Relaxed structures: GaAl4P2As3

One point defect at a time was put into GaAl4P2As3: As-on-Ga antisite; P-on-As antisite (site 2 of 3); As vacancy (site 3 of 3). The perfect cell has 70 atoms. Its lattice was held, and the atoms relaxed.

GaAl4P2As3 (R3m), relaxed in r2SCAN+D4:
{"group": "R3m", "cell": {"a": 3.942, "c": 48.296}, "sites": [["Al", "3a", 0, 0, 0.2022], ["Al", "3a", 0, 0, 0.3992], ["Al", "3a", 0, 0, 0.6001], ["Al", "3a", 0, 0, 0.8007], ["As", "3a", 0, 0, 0.1515], ["As", "3a", 0, 0, 0.3486], ["As", "3a", 0, 0, 0.75], ["Ga", "3a", 0, 0, 0.9977], ["P", "3a", 0, 0, 0.551], ["P", "3a", 0, 0, 0.9488]]}

A neutral As-on-Ga antisite in GaAl4P2As3 (R3m), 70-atom cell, relaxed in r2SCAN:
{"group": "R3", "cell": {"a": 10.466, "c": 48.457}, "sites": [["Al", "3a", 0, 0, 0.0594], ["Al", "3a", 0, 0, 0.2565], ["Al", "3a", 0, 0, 0.4572], ["Al", "3a", 0, 0, 0.6579], ["Al", "9b", 0.0474, 0.2378, 0.1239], ["Al", "9b", 0.0478, 0.2379, 0.726], ["Al", "9b", 0.0481, 0.2396, 0.924], ["Al", "9b", 0.0492, 0.2384, 0.3248], ["Al", "9b", 0.1418, 0.7147, 0.4565], ["Al", "9b", 0.1429, 0.7144, 0.658], ["Al", "9b", 0.1431, 0.7143, 0.2565], ["Al", "9b", 0.1443, 0.7158, 0.0592], ["As", "3a", 0, 0, 0.0087], ["As", "3a", 0, 0, 0.2057], ["As", "3a", 0, 0, 0.6072], ["As", "3a", 0, 0, 0.8545], ["As", "9b", 0.0476, 0.238, 0.6753], ["As", "9b", 0.0491, 0.2379, 0.2742], ["As", "9b", 0.0506, 0.2498, 0.8737], ["As", "9b", 0.1427, 0.7145, 0.6073], ["As", "9b", 0.143, 0.7136, 0.2058], ["As", "9b", 0.1439, 0.7159, 0.0087], ["Ga", "9b", 0.047, 0.2366, 0.5214], ["Ga", "9b", 0.1416, 0.7112, 0.8547], ["P", "3a", 0, 0, 0.4082], ["P", "3a", 0, 0, 0.8018], ["P", "9b", 0.0469, 0.2378, 0.0749], ["P", "9b", 0.0477, 0.2383, 0.4726], ["P", "9b", 0.1414, 0.7148, 0.4076], ["P", "9b", 0.1423, 0.7141, 0.8059]]}

A neutral As-on-Ga antisite in GaAl4P2As3 (R3m), 70-atom cell, relaxed in PBEsol:
{"group": "R3", "cell": {"a": 10.454, "c": 48.401}, "sites": [["Al", "3a", 0, 0, 0.0833], ["Al", "3a", 0, 0, 0.4849], ["Al", "3a", 0, 0, 0.6857], ["Al", "3a", 0, 0, 0.8865], ["Al", "9b", 0.0478, 0.8096, 0.1515], ["Al", "9b", 0.0479, 0.81, 0.5531], ["Al", "9b", 0.0481, 0.8083, 0.3529], ["Al", "9b", 0.0491, 0.8108, 0.7502], ["Al", "9b", 0.142, 0.4273, 0.8858], ["Al", "9b", 0.1428, 0.4289, 0.6856], ["Al", "9b", 0.1432, 0.4288, 0.0833], ["Al", "9b", 0.1441, 0.4282, 0.4847], ["As", "3a", 0, 0, 0.1341], ["As", "3a", 0, 0, 0.2884], ["As", "3a", 0, 0, 0.5356], ["As", "3a", 0, 0, 0.9372], ["As", "9b", 0.0474, 0.8101, 0.6038], ["As", "9b", 0.0479, 0.8093, 0.2022], ["As", "9b", 0.0492, 0.8105, 0.8007], ["As", "9b", 0.1345, 0.4172, 0.9361], ["As", "9b", 0.1429, 0.4287, 0.134], ["As", "9b", 0.1443, 0.4288, 0.5353], ["Ga", "9b", 0.0441, 0.8081, 0.9549], ["Ga", "9b", 0.1441, 0.4301, 0.2883], ["P", "3a", 0, 0, 0.3406], ["P", "3a", 0, 0, 0.7347], ["P", "9b", 0.0473, 0.809, 0.0036], ["P", "9b", 0.0482, 0.8083, 0.4017], ["P", "9b", 0.1425, 0.429, 0.7346], ["P", "9b", 0.1428, 0.4285, 0.337]]}

A neutral As-on-Ga antisite in GaAl4P2As3 (R3m), 70-atom cell, relaxed in r2SCAN+D4:
{"group": "R3", "cell": {"a": 10.431, "c": 48.296}, "sites": [["Al", "3a", 0, 0, 0.0834], ["Al", "3a", 0, 0, 0.4849], ["Al", "3a", 0, 0, 0.6856], ["Al", "3a", 0, 0, 0.8864], ["Al", "9b", 0.0476, 0.8098, 0.553], ["Al", "9b", 0.0477, 0.8096, 0.1515], ["Al", "9b", 0.048, 0.8085, 0.3531], ["Al", "9b", 0.0492, 0.811, 0.7503], ["Al", "9b", 0.1419, 0.4272, 0.8856], ["Al", "9b", 0.1428, 0.4288, 0.6856], ["Al", "9b", 0.1432, 0.4288, 0.0835], ["Al", "9b", 0.1441, 0.4282, 0.4848], ["As", "3a", 0, 0, 0.1341], ["As", "3a", 0, 0, 0.2884], ["As", "3a", 0, 0, 0.5356], ["As", "3a", 0, 0, 0.9371], ["As", "9b", 0.047, 0.8098, 0.6037], ["As", "9b", 0.0479, 0.8093, 0.2022], ["As", "9b", 0.0492, 0.8106, 0.8009], ["As", "9b", 0.1343, 0.417, 0.9358], ["As", "9b", 0.1429, 0.4287, 0.1342], ["As", "9b", 0.1445, 0.4287, 0.5353], ["Ga", "9b", 0.0445, 0.8082, 0.9548], ["Ga", "9b", 0.1438, 0.43, 0.2882], ["P", "3a", 0, 0, 0.3411], ["P", "3a", 0, 0, 0.7347], ["P", "9b", 0.0474, 0.809, 0.0036], ["P", "9b", 0.0482, 0.808, 0.4019], ["P", "9b", 0.1425, 0.4289, 0.7346], ["P", "9b", 0.1428, 0.4284, 0.337]]}

A neutral P-on-As antisite (site 2 of 3) in GaAl4P2As3 (R3m), 70-atom cell, relaxed in r2SCAN:
{"group": "R3", "cell": {"a": 10.466, "c": 48.457}, "sites": [["Al", "3a", 0, 0, 0.0593], ["Al", "3a", 0, 0, 0.2564], ["Al", "3a", 0, 0, 0.4573], ["Al", "3a", 0, 0, 0.6566], ["Al", "9b", 0.0472, 0.2379, 0.1239], ["Al", "9b", 0.0474, 0.2374, 0.7258], ["Al", "9b", 0.0476, 0.2381, 0.3245], ["Al", "9b", 0.0491, 0.2389, 0.9231], ["Al", "9b", 0.1428, 0.7143, 0.4573], ["Al", "9b", 0.143, 0.7145, 0.0593], ["Al", "9b", 0.1431, 0.7146, 0.6578], ["Al", "9b", 0.1473, 0.7128, 0.2568], ["As", "3a", 0, 0, 0.0086], ["As", "3a", 0, 0, 0.2058], ["As", "9b", 0.0473, 0.2368, 0.675], ["As", "9b", 0.0478, 0.2382, 0.8725], ["As", "9b", 0.0492, 0.2394, 0.2738], ["As", "9b", 0.1428, 0.7144, 0.0086], ["As", "9b", 0.1431, 0.716, 0.6071], ["As", "9b", 0.1436, 0.714, 0.2061], ["Ga", "3a", 0, 0, 0.8549], ["Ga", "9b", 0.0475, 0.2379, 0.5216], ["Ga", "9b", 0.1422, 0.7137, 0.855], ["P", "3a", 0, 0, 0.4082], ["P", "3a", 0, 0, 0.6071], ["P", "3a", 0, 0, 0.806], ["P", "9b", 0.0471, 0.238, 0.0748], ["P", "9b", 0.0476, 0.2382, 0.4727], ["P", "9b", 0.1424, 0.7138, 0.8061], ["P", "9b", 0.1428, 0.7142, 0.4081]]}

A neutral P-on-As antisite (site 2 of 3) in GaAl4P2As3 (R3m), 70-atom cell, relaxed in PBEsol:
{"group": "R3", "cell": {"a": 10.454, "c": 48.401}, "sites": [["Al", "3a", 0, 0, 0.0834], ["Al", "3a", 0, 0, 0.4863], ["Al", "3a", 0, 0, 0.6856], ["Al", "3a", 0, 0, 0.8865], ["Al", "9b", 0.046, 0.8142, 0.5528], ["Al", "9b", 0.0476, 0.8095, 0.3522], ["Al", "9b", 0.0479, 0.8097, 0.7501], ["Al", "9b", 0.048, 0.8098, 0.1517], ["Al", "9b", 0.1425, 0.4288, 0.6856], ["Al", "9b", 0.1428, 0.4286, 0.485], ["Al", "9b", 0.1434, 0.4293, 0.0836], ["Al", "9b", 0.1436, 0.4276, 0.8865], ["As", "3a", 0, 0, 0.1341], ["As", "3a", 0, 0, 0.9371], ["As", "9b", 0.0473, 0.8102, 0.6035], ["As", "9b", 0.0477, 0.8094, 0.8008], ["As", "9b", 0.0496, 0.8099, 0.2024], ["As", "9b", 0.1429, 0.4284, 0.9372], ["As", "9b", 0.1433, 0.4272, 0.5357], ["As", "9b", 0.1438, 0.43, 0.1344], ["Ga", "3a", 0, 0, 0.2881], ["Ga", "9b", 0.047, 0.8088, 0.9546], ["Ga", "9b", 0.1429, 0.4288, 0.2881], ["P", "3a", 0, 0, 0.3369], ["P", "3a", 0, 0, 0.5357], ["P", "3a", 0, 0, 0.7347], ["P", "9b", 0.047, 0.8091, 0.0034], ["P", "9b", 0.0476, 0.8094, 0.4013], ["P", "9b", 0.1423, 0.4287, 0.7347], ["P", "9b", 0.1428, 0.4285, 0.3369]]}

A neutral P-on-As antisite (site 2 of 3) in GaAl4P2As3 (R3m), 70-atom cell, relaxed in r2SCAN+D4:
{"group": "R3", "cell": {"a": 10.431, "c": 48.296}, "sites": [["Al", "3a", 0, 0, 0.0835], ["Al", "3a", 0, 0, 0.4863], ["Al", "3a", 0, 0, 0.6856], ["Al", "3a", 0, 0, 0.8864], ["Al", "9b", 0.0461, 0.814, 0.5527], ["Al", "9b", 0.0476, 0.8095, 0.3523], ["Al", "9b", 0.0479, 0.8096, 0.7502], ["Al", "9b", 0.048, 0.8098, 0.1517], ["Al", "9b", 0.1426, 0.4288, 0.6856], ["Al", "9b", 0.1428, 0.4285, 0.4851], ["Al", "9b", 0.1433, 0.4292, 0.0837], ["Al", "9b", 0.1435, 0.4277, 0.8864], ["As", "3a", 0, 0, 0.1342], ["As", "3a", 0, 0, 0.937], ["As", "9b", 0.0473, 0.8102, 0.6034], ["As", "9b", 0.0477, 0.8095, 0.8009], ["As", "9b", 0.0494, 0.8098, 0.2024], ["As", "9b", 0.1429, 0.4284, 0.937], ["As", "9b", 0.1432, 0.4273, 0.5357], ["As", "9b", 0.1438, 0.4298, 0.1345], ["Ga", "3a", 0, 0, 0.288], ["Ga", "9b", 0.047, 0.8088, 0.9545], ["Ga", "9b", 0.1429, 0.4287, 0.288], ["P", "3a", 0, 0, 0.3369], ["P", "3a", 0, 0, 0.5357], ["P", "3a", 0, 0, 0.7347], ["P", "9b", 0.0471, 0.8091, 0.0034], ["P", "9b", 0.0476, 0.8094, 0.4014], ["P", "9b", 0.1423, 0.4286, 0.7347], ["P", "9b", 0.1428, 0.4285, 0.3368]]}

A neutral As vacancy (site 3 of 3) in GaAl4P2As3 (R3m), 70-atom cell, spin-polarized, relaxed in r2SCAN:
{"group": "R3", "cell": {"a": 10.466, "c": 48.457}, "sites": [["Al", "3a", 0, 0, 0.2022], ["Al", "3a", 0, 0, 0.4044], ["Al", "3a", 0, 0, 0.6004], ["Al", "3a", 0, 0, 0.8003], ["Al", "9b", 0.0466, 0.2373, 0.8691], ["Al", "9b", 0.0471, 0.2374, 0.2666], ["Al", "9b", 0.0474, 0.2378, 0.4675], ["Al", "9b", 0.0486, 0.2363, 0.0649], ["Al", "9b", 0.1402, 0.7121, 0.6008], ["Al", "9b", 0.1423, 0.712, 0.3982], ["Al", "9b", 0.1425, 0.714, 0.2023], ["Al", "9b", 0.1436, 0.7151, 0.8004], ["As", "3a", 0, 0, 0.1514], ["As", "3a", 0, 0, 0.7496], ["As", "9b", 0.0473, 0.2375, 0.8181], ["As", "9b", 0.0483, 0.2421, 0.4162], ["As", "9b", 0.0577, 0.2472, 0.0146], ["As", "9b", 0.1422, 0.7141, 0.1514], ["As", "9b", 0.1431, 0.7236, 0.3479], ["As", "9b", 0.1436, 0.7155, 0.7497], ["Ga", "3a", 0, 0, 0.9978], ["Ga", "9b", 0.055, 0.2422, 0.6646], ["Ga", "9b", 0.173, 0.705, 0.9988], ["P", "3a", 0, 0, 0.5511], ["P", "3a", 0, 0, 0.949], ["P", "9b", 0.0476, 0.2385, 0.2175], ["P", "9b", 0.0486, 0.2388, 0.6156], ["P", "9b", 0.1419, 0.7131, 0.5514], ["P", "9b", 0.146, 0.7131, 0.9494]]}

A neutral As vacancy (site 3 of 3) in GaAl4P2As3 (R3m), 70-atom cell, spin-polarized, relaxed in PBEsol (doubtful: this method may have relaxed the cell to another structure than the given one):
{"group": "R3", "cell": {"a": 10.454, "c": 48.401}, "sites": [["Al", "3a", 0, 0, 0.199], ["Al", "3a", 0, 0, 0.3997], ["Al", "3a", 0, 0, 0.6095], ["Al", "3a", 0, 0, 0.7975], ["Al", "9b", 0.0438, 0.8053, 0.0657], ["Al", "9b", 0.0476, 0.8094, 0.4644], ["Al", "9b", 0.0492, 0.8114, 0.2675], ["Al", "9b", 0.0492, 0.8103, 0.866], ["Al", "9b", 0.1407, 0.429, 0.7977], ["Al", "9b", 0.1427, 0.4288, 0.6009], ["Al", "9b", 0.1433, 0.4297, 0.3994], ["Al", "9b", 0.1462, 0.4331, 0.2007], ["As", "3a", 0, 0, 0.2496], ["As", "3a", 0, 0, 0.8483], ["As", "9b", 0.0473, 0.8092, 0.5154], ["As", "9b", 0.048, 0.8089, 0.9167], ["As", "9b", 0.0548, 0.8125, 0.3181], ["As", "9b", 0.1389, 0.4285, 0.8488], ["As", "9b", 0.144, 0.4236, 0.6515], ["As", "9b", 0.1492, 0.4372, 0.2522], ["Ga", "3a", 0, 0, 0.0026], ["Ga", "9b", 0.0403, 0.8301, 0.666], ["Ga", "9b", 0.1453, 0.4244, 0.0023], ["P", "3a", 0, 0, 0.0512], ["P", "3a", 0, 0, 0.4489], ["P", "9b", 0.0447, 0.8072, 0.1152], ["P", "9b", 0.0462, 0.8136, 0.7159], ["P", "9b", 0.1428, 0.4283, 0.4486], ["P", "9b", 0.1434, 0.4275, 0.0511]]}

A neutral As vacancy (site 3 of 3) in GaAl4P2As3 (R3m), 70-atom cell, spin-polarized, relaxed in r2SCAN+D4:
{"group": "R3", "cell": {"a": 10.431, "c": 48.296}, "sites": [["Al", "3a", 0, 0, 0.1997], ["Al", "3a", 0, 0, 0.3996], ["Al", "3a", 0, 0, 0.5965], ["Al", "3a", 0, 0, 0.7978], ["Al", "9b", 0.0451, 0.8066, 0.0657], ["Al", "9b", 0.0455, 0.8091, 0.2684], ["Al", "9b", 0.0473, 0.8092, 0.4644], ["Al", "9b", 0.0485, 0.8103, 0.8662], ["Al", "9b", 0.1425, 0.4294, 0.7976], ["Al", "9b", 0.143, 0.4293, 0.4], ["Al", "9b", 0.1431, 0.4291, 0.1993], ["Al", "9b", 0.1456, 0.4304, 0.6017], ["As", "3a", 0, 0, 0.2503], ["As", "3a", 0, 0, 0.8486], ["As", "9b", 0.0474, 0.8089, 0.5153], ["As", "9b", 0.0489, 0.8102, 0.9169], ["As", "9b", 0.0571, 0.8098, 0.3188], ["As", "9b", 0.1401, 0.4252, 0.2506], ["As", "9b", 0.1428, 0.4291, 0.8486], ["As", "9b", 0.144, 0.4193, 0.6521], ["Ga", "3a", 0, 0, 0.0022], ["Ga", "9b", 0.0381, 0.8406, 0.6677], ["Ga", "9b", 0.1462, 0.4243, 0.002], ["P", "3a", 0, 0, 0.051], ["P", "3a", 0, 0, 0.4489], ["P", "9b", 0.0462, 0.8084, 0.1152], ["P", "9b", 0.0464, 0.8128, 0.7171], ["P", "9b", 0.1425, 0.4281, 0.4491], ["P", "9b", 0.1432, 0.4278, 0.0511]]}
